Relaxed structures: GaAlN2

In GaAlN2, one N atom in 24 (site 6 of 6) was replaced by C, Si or Ge. All runs used one cell of 48 atoms, in which the atoms and the lattice relaxed.

GaAlN2 (P3m1), relaxed in r2SCAN+rVV10:
{"group": "P3m1", "cell": {"a": 3.13, "c": 15.343}, "sites": [["Al", "1a", 0, 0, 0.9967], ["Al", "1b", "1/3", "2/3", 0.8335], ["Al", "1c", "2/3", "1/3", 0.67], ["Ga", "1a", 0, 0, 0.5035], ["Ga", "1b", "1/3", "2/3", 0.3332], ["Ga", "1c", "2/3", "1/3", 0.1634], ["N", "1a", 0, 0, 0.1192], ["N", "1a", 0, 0, 0.6309], ["N", "1b", "1/3", "2/3", 0.4598], ["N", "1b", "1/3", "2/3", 0.9568], ["N", "1c", "2/3", "1/3", 0.2899], ["N", "1c", "2/3", "1/3", 0.7933]]}

C substituting for N (site 6 of 6) in GaAlN2 (P3m1), 1 in 24, relaxed in r2SCAN:
{"group": "P3m1", "cell": {"a": 6.271, "c": 15.446}, "sites": [["Al", "1a", 0, 0, 0.0075], ["Al", "1b", "1/3", "2/3", 0.3305], ["Al", "1c", "2/3", "1/3", 0.1668], ["Al", "3d", 0.0004, 0.5002, 0.0042], ["Al", "3d", 0.1673, 0.3347, 0.1678], ["Al", "3d", 0.3335, 0.1667, 0.3301], ["C", "1a", 0, 0, 0.8819], ["Ga", "1a", 0, 0, 0.4962], ["Ga", "1b", "1/3", "2/3", 0.8361], ["Ga", "1c", "2/3", "1/3", 0.6639], ["Ga", "3d", 0.0004, 0.5002, 0.4958], ["Ga", "3d", 0.1668, 0.3336, 0.6659], ["Ga", "3d", 0.3335, 0.1668, 0.8343], ["N", "1a", 0, 0, 0.3693], ["N", "1b", "1/3", "2/3", 0.2085], ["N", "1b", "1/3", "2/3", 0.7101], ["N", "1c", "2/3", "1/3", 0.0435], ["N", "1c", "2/3", "1/3", 0.5385], ["N", "3d", 0, 0.5, 0.3692], ["N", "3d", 0.1668, 0.3336, 0.5399], ["N", "3d", 0.1681, 0.3362, 0.0455], ["N", "3d", 0.3336, 0.1668, 0.2074], ["N", "3d", 0.3359, 0.1679, 0.7082], ["N", "3d", 0.5, 0.0001, 0.8807]]}

C substituting for N (site 6 of 6) in GaAlN2 (P3m1), 1 in 24, relaxed in PBEsol:
{"group": "P3m1", "cell": {"a": 6.277, "c": 15.458}, "sites": [["Al", "1a", 0, 0, 0.0073], ["Al", "1b", "1/3", "2/3", 0.3307], ["Al", "1c", "2/3", "1/3", 0.1667], ["Al", "3d", 0.0004, 0.5002, 0.004], ["Al", "3d", 0.1673, 0.3347, 0.1678], ["Al", "3d", 0.3335, 0.1667, 0.3302], ["C", "1a", 0, 0, 0.8816], ["Ga", "1a", 0, 0, 0.4963], ["Ga", "1b", "1/3", "2/3", 0.836], ["Ga", "1c", "2/3", "1/3", 0.6638], ["Ga", "3d", 0.0004, 0.5002, 0.4959], ["Ga", "3d", 0.1668, 0.3336, 0.6659], ["Ga", "3d", 0.3333, 0.1666, 0.8342], ["N", "1a", 0, 0, 0.3696], ["N", "1b", "1/3", "2/3", 0.2086], ["N", "1b", "1/3", "2/3", 0.71], ["N", "1c", "2/3", "1/3", 0.0434], ["N", "1c", "2/3", "1/3", 0.5386], ["N", "3d", 0, 0.5, 0.3695], ["N", "3d", 0.1668, 0.3336, 0.54], ["N", "3d", 0.1682, 0.3363, 0.0454], ["N", "3d", 0.3336, 0.1668, 0.2074], ["N", "3d", 0.3359, 0.1679, 0.7082], ["N", "3d", 0.5001, 0.0001, 0.8804]]}

C substituting for N (site 6 of 6) in GaAlN2 (P3m1), 1 in 24, relaxed in r2SCAN+rVV10:
{"group": "P3m1", "cell": {"a": 6.261, "c": 15.422}, "sites": [["Al", "1a", 0, 0, 0.0075], ["Al", "1b", "1/3", "2/3", 0.3305], ["Al", "1c", "2/3", "1/3", 0.1668], ["Al", "3d", 0.0003, 0.5002, 0.0042], ["Al", "3d", 0.1673, 0.3347, 0.1677], ["Al", "3d", 0.3335, 0.1667, 0.3301], ["C", "1a", 0, 0, 0.8818], ["Ga", "1a", 0, 0, 0.4962], ["Ga", "1b", "1/3", "2/3", 0.8361], ["Ga", "1c", "2/3", "1/3", 0.6638], ["Ga", "3d", 0.0004, 0.5002, 0.4958], ["Ga", "3d", 0.1668, 0.3336, 0.6659], ["Ga", "3d", 0.3336, 0.1668, 0.8342], ["N", "1a", 0, 0, 0.3694], ["N", "1b", "1/3", "2/3", 0.2085], ["N", "1b", "1/3", "2/3", 0.7101], ["N", "1c", "2/3", "1/3", 0.0435], ["N", "1c", "2/3", "1/3", 0.5386], ["N", "3d", 0, 0.5, 0.3693], ["N", "3d", 0.1668, 0.3336, 0.5399], ["N", "3d", 0.1681, 0.3362, 0.0455], ["N", "3d", 0.3336, 0.1668, 0.2074], ["N", "3d", 0.3359, 0.1679, 0.7082], ["N", "3d", 0.5, 0.0001, 0.8807]]}

Si substituting for N (site 6 of 6) in GaAlN2 (P3m1), 1 in 24, relaxed in r2SCAN:
{"group": "P3m1", "cell": {"a": 6.32, "c": 15.64}, "sites": [["Al", "1a", 0, 0, 0.0288], ["Al", "1b", "1/3", "2/3", 0.3328], ["Al", "1c", "2/3", "1/3", 0.1677], ["Al", "3d", 0.1699, 0.3397, 0.1722], ["Al", "3d", 0.3338, 0.1669, 0.331], ["Al", "3d", 0.5002, 0.0004, 0.0051], ["Ga", "1a", 0, 0, 0.4959], ["Ga", "1b", "1/3", "2/3", 0.8356], ["Ga", "1c", "2/3", "1/3", 0.6548], ["Ga", "3d", 0.0018, 0.5009, 0.4943], ["Ga", "3d", 0.1675, 0.335, 0.6639], ["Ga", "3d", 0.3625, 0.1813, 0.8256], ["N", "1a", 0, 0, 0.3697], ["N", "1b", "1/3", "2/3", 0.2133], ["N", "1b", "1/3", "2/3", 0.7093], ["N", "1c", "2/3", "1/3", 0.0446], ["N", "1c", "2/3", "1/3", 0.5327], ["N", "3d", 0.0002, 0.5001, 0.3693], ["N", "3d", 0.0005, 0.5002, 0.8805], ["N", "3d", 0.1672, 0.3343, 0.5385], ["N", "3d", 0.1718, 0.3437, 0.0518], ["N", "3d", 0.334, 0.167, 0.2092], ["N", "3d", 0.3421, 0.171, 0.7013], ["Si", "1a", 0, 0, 0.8861]]}

Si substituting for N (site 6 of 6) in GaAlN2 (P3m1), 1 in 24, relaxed in PBEsol:
{"group": "P3m1", "cell": {"a": 6.323, "c": 15.653}, "sites": [["Al", "1a", 0, 0, 0.0298], ["Al", "1b", "1/3", "2/3", 0.3332], ["Al", "1c", "2/3", "1/3", 0.1674], ["Al", "3d", 0.17, 0.3401, 0.1723], ["Al", "3d", 0.3338, 0.1669, 0.3311], ["Al", "3d", 0.5002, 0.0004, 0.0047], ["Ga", "1a", 0, 0, 0.4959], ["Ga", "1b", "1/3", "2/3", 0.8353], ["Ga", "1c", "2/3", "1/3", 0.6547], ["Ga", "3d", 0.0018, 0.5009, 0.4944], ["Ga", "3d", 0.1676, 0.3351, 0.6639], ["Ga", "3d", 0.3623, 0.1812, 0.8253], ["N", "1a", 0, 0, 0.3699], ["N", "1b", "1/3", "2/3", 0.2136], ["N", "1b", "1/3", "2/3", 0.7092], ["N", "1c", "2/3", "1/3", 0.0443], ["N", "1c", "2/3", "1/3", 0.5327], ["N", "3d", 0.0001, 0.5, 0.3696], ["N", "3d", 0.0007, 0.5003, 0.8802], ["N", "3d", 0.1671, 0.3343, 0.5386], ["N", "3d", 0.1722, 0.3445, 0.0518], ["N", "3d", 0.334, 0.167, 0.2092], ["N", "3d", 0.3419, 0.171, 0.7012], ["Si", "1a", 0, 0, 0.8869]]}

Si substituting for N (site 6 of 6) in GaAlN2 (P3m1), 1 in 24, relaxed in r2SCAN+rVV10:
{"group": "P3m1", "cell": {"a": 6.309, "c": 15.615}, "sites": [["Al", "1a", 0, 0, 0.0289], ["Al", "1b", "1/3", "2/3", 0.3329], ["Al", "1c", "2/3", "1/3", 0.1676], ["Al", "3d", 0.1699, 0.3398, 0.1722], ["Al", "3d", 0.3338, 0.1669, 0.331], ["Al", "3d", 0.5002, 0.0004, 0.005], ["Ga", "1a", 0, 0, 0.496], ["Ga", "1b", "1/3", "2/3", 0.8356], ["Ga", "1c", "2/3", "1/3", 0.6547], ["Ga", "3d", 0.0018, 0.5009, 0.4944], ["Ga", "3d", 0.1675, 0.3351, 0.664], ["Ga", "3d", 0.3626, 0.1813, 0.8255], ["N", "1a", 0, 0, 0.3698], ["N", "1b", "1/3", "2/3", 0.2133], ["N", "1b", "1/3", "2/3", 0.7094], ["N", "1c", "2/3", "1/3", 0.0446], ["N", "1c", "2/3", "1/3", 0.5326], ["N", "3d", 0.0002, 0.5001, 0.3694], ["N", "3d", 0.0005, 0.5002, 0.8805], ["N", "3d", 0.1672, 0.3343, 0.5386], ["N", "3d", 0.1719, 0.3438, 0.0518], ["N", "3d", 0.334, 0.167, 0.2092], ["N", "3d", 0.3421, 0.1711, 0.7013], ["Si", "1a", 0, 0, 0.8861]]}

Ge substituting for N (site 6 of 6) in GaAlN2 (P3m1), 1 in 24, relaxed in r2SCAN:
{"group": "P3m1", "cell": {"a": 6.323, "c": 15.649}, "sites": [["Al", "1a", 0, 0, 0.0298], ["Al", "1b", "1/3", "2/3", 0.3329], ["Al", "1c", "2/3", "1/3", 0.1677], ["Al", "3d", 0.17, 0.34, 0.1724], ["Al", "3d", 0.3338, 0.1669, 0.331], ["Al", "3d", 0.5002, 0.0004, 0.0052], ["Ga", "1a", 0, 0, 0.4958], ["Ga", "1b", "1/3", "2/3", 0.8355], ["Ga", "1c", "2/3", "1/3", 0.6544], ["Ga", "3d", 0.0018, 0.5009, 0.4942], ["Ga", "3d", 0.1676, 0.3351, 0.6638], ["Ga", "3d", 0.3645, 0.1823, 0.8251], ["Ge", "1a", 0, 0, 0.8871], ["N", "1a", 0, 0, 0.3697], ["N", "1b", "1/3", "2/3", 0.2135], ["N", "1b", "1/3", "2/3", 0.7092], ["N", "1c", "2/3", "1/3", 0.0447], ["N", "1c", "2/3", "1/3", 0.5324], ["N", "3d", 0.0002, 0.5001, 0.3693], ["N", "3d", 0.0004, 0.5002, 0.8804], ["N", "3d", 0.1672, 0.3343, 0.5384], ["N", "3d", 0.1719, 0.3438, 0.0521], ["N", "3d", 0.334, 0.167, 0.2093], ["N", "3d", 0.3422, 0.1711, 0.7011]]}

Ge substituting for N (site 6 of 6) in GaAlN2 (P3m1), 1 in 24, relaxed in PBEsol:
{"group": "P3m1", "cell": {"a": 6.326, "c": 15.663}, "sites": [["Al", "1a", 0, 0, 0.031], ["Al", "1b", "1/3", "2/3", 0.3333], ["Al", "1c", "2/3", "1/3", 0.1675], ["Al", "3d", 0.1702, 0.3404, 0.1726], ["Al", "3d", 0.3338, 0.1669, 0.3311], ["Al", "3d", 0.5002, 0.0005, 0.0047], ["Ga", "1a", 0, 0, 0.4959], ["Ga", "1b", "1/3", "2/3", 0.8352], ["Ga", "1c", "2/3", "1/3", 0.6543], ["Ga", "3d", 0.0019, 0.5009, 0.4943], ["Ga", "3d", 0.1676, 0.3352, 0.6638], ["Ga", "3d", 0.3643, 0.1821, 0.8248], ["Ge", "1a", 0, 0, 0.888], ["N", "1a", 0, 0, 0.3699], ["N", "1b", "1/3", "2/3", 0.2139], ["N", "1b", "1/3", "2/3", 0.7091], ["N", "1c", "2/3", "1/3", 0.0444], ["N", "1c", "2/3", "1/3", 0.5324], ["N", "3d", 0.0001, 0.5, 0.3696], ["N", "3d", 0.0006, 0.5003, 0.88], ["N", "3d", 0.1671, 0.3343, 0.5385], ["N", "3d", 0.1723, 0.3447, 0.0521], ["N", "3d", 0.334, 0.167, 0.2093], ["N", "3d", 0.3421, 0.1711, 0.7009]]}

Ge substituting for N (site 6 of 6) in GaAlN2 (P3m1), 1 in 24, relaxed in r2SCAN+rVV10:
{"group": "P3m1", "cell": {"a": 6.312, "c": 15.623}, "sites": [["Al", "1a", 0, 0, 0.0299], ["Al", "1b", "1/3", "2/3", 0.333], ["Al", "1c", "2/3", "1/3", 0.1676], ["Al", "3d", 0.17, 0.3401, 0.1724], ["Al", "3d", 0.3338, 0.1669, 0.331], ["Al", "3d", 0.5002, 0.0004, 0.005], ["Ga", "1a", 0, 0, 0.4959], ["Ga", "1b", "1/3", "2/3", 0.8355], ["Ga", "1c", "2/3", "1/3", 0.6543], ["Ga", "3d", 0.0019, 0.501, 0.4943], ["Ga", "3d", 0.1676, 0.3351, 0.6639], ["Ga", "3d", 0.3645, 0.1823, 0.8251], ["Ge", "1a", 0, 0, 0.8871], ["N", "1a", 0, 0, 0.3698], ["N", "1b", "1/3", "2/3", 0.2135], ["N", "1b", "1/3", "2/3", 0.7093], ["N", "1c", "2/3", "1/3", 0.0446], ["N", "1c", "2/3", "1/3", 0.5324], ["N", "3d", 0.0002, 0.5001, 0.3694], ["N", "3d", 0.0004, 0.5002, 0.8804], ["N", "3d", 0.1672, 0.3343, 0.5385], ["N", "3d", 0.172, 0.344, 0.052], ["N", "3d", 0.334, 0.167, 0.2093], ["N", "3d", 0.3423, 0.1711, 0.701]]}
